Relaxed structures: Cs3ReO4

In Cs3ReO4, every Re atom was replaced by Mn or Tc. Each began in the structure of Cs3ReO4, and the atoms and the lattice relaxed within its symmetry.

Cs3MnO4 (I-42m), spin-polarized, unstable to distortion according to a learned potential, relaxed in PBEsol (VASP):
{"group": "I-42m", "cell": {"a": 7.007, "c": 7.557}, "sites": [["Cs", "2a", 0, 0, 0], ["Cs", "4d", 0, 0.5, 0.25], ["Mn", "2b", 0, 0, 0.5], ["O", "8i", 0.1408, 0.1408, 0.3711]]}

Cs3MnO4 (I-42m), spin-polarized, unstable to distortion according to a learned potential, relaxed in r2SCAN (VASP):
{"group": "I-42m", "cell": {"a": 7.077, "c": 7.666}, "sites": [["Cs", "2a", 0, 0, 0], ["Cs", "4d", 0, 0.5, 0.25], ["Mn", "2b", 0, 0, 0.5], ["O", "8i", 0.1396, 0.1396, 0.373]]}

Cs3TcO4 (I-42m), unstable to distortion according to a learned potential, relaxed in PBEsol (VASP):
{"group": "I-42m", "cell": {"a": 6.629, "c": 8.545}, "sites": [["Cs", "2a", 0, 0, 0], ["Cs", "4d", 0, 0.5, 0.25], ["O", "8i", 0.1832, 0.1832, 0.4353], ["Tc", "2b", 0, 0, 0.5]]}

Cs3TcO4 (I-42m), unstable to distortion according to a learned potential, relaxed in r2SCAN (VASP):
{"group": "I-42m", "cell": {"a": 6.747, "c": 8.491}, "sites": [["Cs", "2a", 0, 0, 0], ["Cs", "4d", 0, 0.5, 0.25], ["O", "8i", 0.1804, 0.1804, 0.434], ["Tc", "2b", 0, 0, 0.5]]}

Cs3MnO4 (I-42m), held on the lattice of Cs3ReO4, spin-polarized, relaxed in HSE06 (VASP):
{"group": "I-42m", "cell": {"a": 6.761, "c": 8.6}, "sites": [["Cs", "2a", 0, 0, 0], ["Cs", "4d", 0, 0.5, 0.25], ["Mn", "2b", 0, 0, 0.5], ["O", "8i", 0.1459, 0.1459, 0.389]]}

Cs3MnO4 (I-42m), held on the lattice of Cs3ReO4, spin-polarized, relaxed in PBEsol (VASP):
{"group": "I-42m", "cell": {"a": 6.713, "c": 8.298}, "sites": [["Cs", "2a", 0, 0, 0], ["Cs", "4d", 0, 0.5, 0.25], ["Mn", "2b", 0, 0, 0.5], ["O", "8i", 0.148, 0.148, 0.3848]]}

Cs3MnO4 (I-42m), held on the lattice of Cs3ReO4, spin-polarized, relaxed in r2SCAN (VASP):
{"group": "I-42m", "cell": {"a": 6.79, "c": 8.352}, "sites": [["Cs", "2a", 0, 0, 0], ["Cs", "4d", 0, 0.5, 0.25], ["Mn", "2b", 0, 0, 0.5], ["O", "8i", 0.1464, 0.1464, 0.3853]]}
